Relaxed structures: SrZnO2

In SrZnO2, one O atom in 16 (site 1 of 2) was replaced by H or N. All runs used one cell of 32 atoms, in which the atoms and the lattice relaxed.

SrZnO2 (Pna21), relaxed in r2SCAN:
{"group": "Pna2_1", "cell": {"a": 6.274, "b": 7.216, "c": 5.543}, "sites": [["O", "4a", 0.0184, 0.5996, 0.3598], ["O", "4a", 0.1132, 0.1506, 0.4425], ["Sr", "4a", 0.1266, 0.1138, 0.9991], ["Zn", "4a", 0.0728, 0.631, 0.0121]]}

SrZnO2 (Pna21), relaxed in B3LYP:
{"group": "Pna2_1", "cell": {"a": 6.337, "b": 7.301, "c": 5.634}, "sites": [["O", "4a", 0.0314, 0.9009, 0.3621], ["O", "4a", 0.1127, 0.3498, 0.4388], ["Sr", "4a", 0.1165, 0.3823, 0.9999], ["Zn", "4a", 0.0713, 0.8712, 0.0129]]}

H substituting for O (site 1 of 2) in SrZnO2 (Pna21), 1 in 16, relaxed in r2SCAN (doubtful: the cells may differ in a second way, such as a distortion that only some of them made, so their differences needn't come from the stated change):
32
Lattice="-6.4712 0.2941 -5.6397 6.4122 -0.4442 -5.5696 0.3888 -6.7797 -5.7073" pbc="T T T"
O 0.998 -5.954 -14.429
Zn -0.476 -4.69 -14.199
Zn 3.009 -6.34 -13.874
O 0.067 -3.649 -12.668
O 3.126 -6.289 -11.894
O -3.016 -5.757 -11.947
Zn 0.787 -2.339 -11.33
Sr 0.978 -5.657 -11.179
Sr -1.909 -3.757 -11.112
O 0.297 -3.324 -9.737
O -2.879 -0.739 -9.012
O 4.148 -4.614 -8.925
O -2.31 -4.237 -8.659
O 1.086 -6.026 -8.586
Zn -0.407 -4.664 -8.467
Sr -4.151 -2.72 -8.474
Sr -0.67 -1.294 -8.396
Zn 3.175 -6.272 -8.259
Sr 2.292 -3.197 -8.294
O 0.147 -3.698 -6.858
O -3.736 -2.179 -6.093
Sr 1.145 -5.724 -5.758
Sr -2.049 -3.837 -5.791
O 5.68 -1.35 -5.776
O -0.69 -0.947 -5.756
O 2.612 -2.673 -5.735
Zn 0.711 -2.315 -5.58
Zn -2.729 -0.604 -5.402
Zn 3.663 -0.982 -5.344
H 0.21 -3.122 -4.138
O -3.027 -0.692 -3.424
Sr -0.793 -1.195 -2.716

H substituting for O (site 1 of 2) in SrZnO2 (Pna21), 1 in 16, relaxed in PBEsol (doubtful: the cells may differ in a second way, such as a distortion that only some of them made, so their differences needn't come from the stated change):
32
Lattice="-6.4183 0.253 -5.6251 6.3508 -0.4077 -5.5462 0.3397 -6.7936 -5.69" pbc="T T T"
O 0.93 -5.978 -14.42
Zn -0.507 -4.687 -14.153
Zn 2.921 -6.334 -13.844
O 0.052 -3.713 -12.585
O 3.054 -6.28 -11.866
O -3.008 -5.774 -11.918
Zn 0.762 -2.364 -11.284
Sr 0.922 -5.709 -11.137
Sr -1.925 -3.787 -11.061
O 0.262 -3.263 -9.648
O -2.882 -0.766 -8.993
O 4.065 -4.601 -8.912
O 1.019 -6.055 -8.586
O -2.332 -4.27 -8.642
Zn -0.427 -4.662 -8.433
Sr -4.131 -2.737 -8.444
Sr -0.685 -1.26 -8.364
Zn 3.102 -6.257 -8.238
Sr 2.254 -3.176 -8.241
O 0.127 -3.776 -6.781
O -3.704 -2.186 -6.101
Sr -2.076 -3.881 -5.777
O 5.622 -1.318 -5.785
O -0.68 -0.947 -5.782
Sr 1.105 -5.778 -5.744
O 2.577 -2.658 -5.727
Zn 0.673 -2.342 -5.55
Zn -2.7 -0.622 -5.394
Zn 3.622 -0.971 -5.336
H 0.175 -3.082 -4.078
O -3.014 -0.723 -3.419
Sr -0.801 -1.177 -2.696

N substituting for O (site 1 of 2) in SrZnO2 (Pna21), 1 in 16, spin-polarized, relaxed in r2SCAN (doubtful: the cells may differ in a second way, such as a distortion that only some of them made, so their differences needn't come from the stated change):
32
Lattice="-6.2487 -0.1956 -5.7703 6.285 0.1887 -5.8116 -0.2064 -6.6688 -5.7953" pbc="T T T"
O 0.505 -5.526 -14.9
Zn -0.555 -3.935 -14.242
O -3.456 -6.578 -12.868
O 2.885 -6.283 -12.845
O -0.303 -4.289 -12.289
Sr 0.837 -6.352 -11.471
Sr -2.507 -4.616 -11.446
Sr 3.79 -4.404 -11.448
Sr -5.383 -6.524 -11.348
Zn 0.373 -2.753 -11.31
O 0.156 -2.349 -9.381
O 0.459 -5.409 -9.26
O -2.546 -4.156 -8.877
O 3.749 -4.121 -8.935
Zn -3.927 -5.56 -8.659
Zn 2.292 -5.439 -8.723
Sr 2.403 -2.085 -8.656
Sr -1.055 -0.381 -8.571
Zn -0.549 -3.883 -8.44
Sr -3.962 -2.226 -8.431
O -0.284 -4.368 -6.533
O -0.661 -1.27 -6.349
O 2.364 -2.481 -6.17
O 5.607 -0.975 -6.228
O -3.914 -2.622 -5.887
Zn -2.474 -1.25 -5.767
Zn 3.73 -1.093 -5.818
Zn 0.433 -2.785 -5.594
O -2.94 -0.258 -4.162
O 3.159 -0.241 -4.173
N 0.068 -2.382 -3.676
Sr -1.025 -0.213 -2.63

N substituting for O (site 1 of 2) in SrZnO2 (Pna21), 1 in 16, spin-polarized, relaxed in PBEsol (doubtful: it relaxed to a cell whose proportions differ from the given one's by over 8%):
32
Lattice="-6.217 -0.0627 -5.5781 6.2393 0.0582 -5.6029 -0.0578 -7.1268 -5.593" pbc="T T T"
O 0.65 -6.067 -14.199
Zn -0.51 -4.436 -13.906
O -3.256 -6.47 -12.024
O 3.001 -6.413 -12.005
O -0.184 -4.285 -11.947
Sr 0.751 -6.385 -11.254
Sr -2.377 -4.436 -11.141
Zn 0.435 -2.659 -11.079
Sr -5.377 -6.428 -11.008
O 0.149 -2.827 -9.144
O 0.635 -6.039 -8.844
O 3.774 -4.661 -8.783
O -2.451 -4.596 -8.669
Sr 2.389 -2.685 -8.479
Zn 2.553 -6.174 -8.355
Sr -0.837 -0.807 -8.411
Zn -3.635 -6.164 -8.292
Zn -0.441 -4.465 -8.299
Sr -3.976 -2.755 -8.284
O -0.081 -4.382 -6.369
O 2.426 -2.477 -6.047
O -0.69 -1.165 -6.025
O -3.824 -2.55 -5.859
O 5.554 -0.962 -5.837
Sr -2.309 -4.446 -5.605
Zn 0.507 -2.696 -5.503
Zn -2.594 -0.987 -5.546
Zn 3.57 -0.945 -5.515
O -2.99 -0.645 -3.651
N 0.02 -2.794 -3.609
O 3.164 -0.737 -3.612
Sr -0.86 -0.622 -2.638

N substituting for O (site 1 of 2) in SrZnO2 (Pna21), 1 in 16, spin-polarized, relaxed in B3LYP (doubtful: it relaxed to a cell whose proportions differ from the given one's by over 8%):
32
Lattice="-6.3198 -0.0257 -5.686 6.3258 0.0285 -5.6935 -0.029 -7.28 -5.6882" pbc="T T T"
O 0.693 -6.2 -14.503
Zn -0.485 -4.565 -14.128
O -3.391 -6.57 -12.182
O 2.981 -6.565 -12.185
O -0.222 -4.372 -12.146
Sr 0.718 -6.476 -11.422
Sr -2.444 -4.515 -11.354
Sr -5.564 -6.44 -11.269
Zn 0.449 -2.717 -11.291
O 0.218 -2.923 -9.325
O 0.684 -6.172 -8.958
O -2.483 -4.719 -8.869
O 3.85 -4.749 -8.908
Sr 2.451 -2.755 -8.566
Sr -0.754 -0.868 -8.576
Zn 2.656 -6.33 -8.464
Zn -0.446 -4.565 -8.467
Sr -3.939 -2.777 -8.479
Zn -3.642 -6.34 -8.446
O -0.191 -4.406 -6.505
O 2.458 -2.531 -6.099
O -0.724 -1.138 -6.139
O -3.875 -2.562 -6.03
O 5.63 -1.034 -5.957
Sr -2.42 -4.526 -5.692
Zn 0.461 -2.722 -5.635
Zn -2.678 -0.948 -5.633
Zn 3.606 -0.942 -5.593
N 0.113 -2.901 -3.663
O -2.944 -0.699 -3.667
O 3.317 -0.73 -3.636
Sr -0.781 -0.707 -2.707
